Relaxed structures: SnGeTe2

The Ge and Sn atoms of SnGeTe2 were arranged in different patterns on the sites that they share. All patterns used one cell of 12 atoms with 6 of these sites, and the atoms and the lattice relaxed.

SnGeTe2 (C2), relaxed in PBEsol (VASP):
{"group": "C2", "cell": {"a": 7.484, "b": 13.084, "c": 7.456, "beta": 109.81}, "sites": [["Ge", "2a", 0, 0.3382, 0], ["Ge", "2a", 0, 0.6753, 0], ["Ge", "2b", 0, 0.8417, 0.5], ["Sn", "2a", 0, 0.0086, 0], ["Sn", "2b", 0, 0.1677, 0.5], ["Sn", "2b", 0, 0.5063, 0.5], ["Te", "4c", 0.2414, 0.6708, 0.7544], ["Te", "4c", 0.2421, 0.8237, 0.2424], ["Te", "4c", 0.2453, 0.4865, 0.2457]]}

SnGeTe2 (C2/m), C2/m order, unstable to distortion according to a learned potential, relaxed in PBEsol (VASP):
{"group": "C2/m", "cell": {"a": 7.487, "b": 12.936, "c": 7.453, "beta": 109.36}, "sites": [["Ge", "2c", 0, 0, 0.5], ["Ge", "4g", 0, 0.1694, 0], ["Sn", "2b", 0, 0.5, 0], ["Sn", "4h", 0, 0.3379, 0.5], ["Te", "4i", 0.2242, 0, 0.2383], ["Te", "8j", 0.2401, 0.167, 0.7532]]}

SnGeTe2 (C2/m), R-3m order, relaxed in PBEsol (VASP):
{"group": "C2/m", "cell": {"a": 7.458, "b": 4.304, "c": 7.49, "beta": 109.37}, "sites": [["Ge", "2b", 0, 0.5, 0], ["Sn", "2c", 0, 0, 0.5], ["Te", "4i", 0.2438, 0, 0.2314]]}
